Tetragonal Ca4YIn5 from first principles

The starting structure is a calculated one from the Alexandria database (agm006035621).

We optimised the atoms and lattice with plane-wave r2SCAN in our DFT code, keeping the symmetry. We then ran the hybrid HISS (our DFT code) on the result. For comparison we relaxed it with PBEsol (our DFT code) and the machine-learned potential SevenNet-l3i5.

Computing times, on virtual CPUs of a shared AMD EPYC server
Method | k-points | One run
r2SCAN (our DFT code) | 8×8×2 | 53 s on 1 CPU
r2SCAN (VASP) | 8×8×2 | not given
PBEsol (our DFT code) | 8×8×2 | 32 s on 1 CPU
r2SCAN+D3(BJ)+SOC (our DFT code) | 8×8×2 | 83 s on 2 CPUs
HSE06 (our DFT code) | 8×8×2 | 46 s on 6 CPUs
HISS (our DFT code) | 8×8×2 | 40 s on 6 CPUs
SevenNet-l3i5 | n/a | under 1 s on 1 CPU
One run is the wall time to compute the 10-atom cell from scratch, at fixed geometry with those k-points, plus any analysis of its bands, orbitals and charges, which differs between methods.

HISS tends to make a metal's bands too wide and its moments too large, so a GGA is often nearer to measurement. HISS is a doubly range-separated hybrid on PBE, with exact exchange only at middle range. The density of states is a broadened average over interpolated bands, and can be 20% or more from the value at the Fermi level itself.

Tetragonal, P4/mmm (No. 123), with a = 3.853 Å, c = 18.774 Å
Ca 2g (0, 0, 0.1995), 2g (0, 0, 0.3992)
Y 1a (0, 0, 0)
In 1d (1/2, 1/2, 1/2), 2h (1/2, 1/2, 0.0961), 2h (1/2, 1/2, 0.2994)

Property | r2SCAN | PBEsol | SevenNet-l3i5 | HISS
Formation energy (eV/atom) | −0.587 | −0.518 | −0.493 | n/a
Volume per atom (Å³) | 27.86 | 26.88 | 28.62 | n/a
Bulk modulus (GPa) | n/a | 43 | 38 | n/a
Density of states at E_F (states/eV per atom) | 0.43 | 0.48 | n/a | 0.36
Shear modulus (GPa) | n/a | 23 | 12 | n/a
Highest phonon at Γ (cm⁻¹) | n/a | 185 | 144 | n/a

It has no band gap in r2SCAN. It has none in HSE06 or HISS either.

At 0 K, PBEsol finds no imaginary vibration at the zone centre, though SevenNet-l3i5 finds a vibration that is very soft or unstable.